Crystal record: Na2SrGeBr6 (R3)

Na2SrGeBr6 was modelled from Na2CaSnBr6 (R3) by replacing Ca by Sr, then replacing Sn by Ge.

The geometry is from HSE06 (our DFT code, 420 eV cutoff) under symmetry constraints. Values from r2SCAN (our DFT code), r2SCAN+rVV10+SOC (our DFT code) and the machine-learned potential PET-OMAD-S follow a separate relaxation.

Computing times, on virtual CPUs of a shared AMD EPYC server
Method | k-points | One run
HSE06 (our DFT code) | 3×3×3 | 49 s on 2 CPUs
r2SCAN (our DFT code) | 5×5×5 | 98 s on 1 CPU
r2SCAN+rVV10+SOC (our DFT code) | 5×5×5 | 1.7 min on 2 CPUs
MVS (VASP) | 5×5×5 | not given
TPSSh (VASP) | 2×2×2 | not given
PET-OMAD-S | n/a | under 1 s on 1 CPU
One run is the wall time to compute the 10-atom cell from scratch, at fixed geometry with those k-points, plus any analysis of its bands, orbitals and charges, which differs between methods. Semilocal runs correct the energies, forces and stresses of HSE06 (our DFT code) and TPSSh (VASP) for a coarse k-mesh, and a single run's time leaves them out.

The formation energy's elemental references include the Br2 molecule.

{"space_group": "R3 (No. 146, hexagonal axes)", "abc_angstrom": [7.464, 7.464, 20.033], "angles": [90, 90, 120], "sites": [["Na", "3a", 0, 0, 0.9942], ["Na", "3a", 0, 0, 0.5018], ["Sr", "3a", 0, 0, 0.6973], ["Br", "9b", 0.2911, 0.2945, 0.1034], ["Br", "9b", 0.0278, 0.3432, 0.2647], ["Ge", "3a", 0, 0, 0.1907]]}

Na has 6 Br at 2.94 to 3.09 Å; Sr has 6 Br at 3.04 to 3.08 Å; Ge has 6 Br at 2.80 to 2.88 Å.

At 0 K, HSE06 finds no imaginary vibration at the zone centre.

Property | HSE06 | r2SCAN | r2SCAN+rVV10+SOC | PET-OMAD-S
Band gap (eV) | 4.50 | 3.97 | 3.86 | n/a
Formation energy (eV/atom) | −1.574 | −1.694 | −1.755 | −1.522
Volume per atom (Å³) | 32.21 | 31.68 | 30.85 | 31.06
Bulk modulus (GPa) | n/a | n/a | n/a | 22
Harmonic-mean electron mass (m_e) | n/a | 1.334 | 1.384 | n/a
Shear modulus (GPa) | n/a | n/a | n/a | 7
Debye temperature from elasticity (K) | n/a | n/a | n/a | 151
Highest TO phonon at Γ (cm⁻¹) | 164 | 169 | n/a | 164

In HSE06 the gap is nearly direct.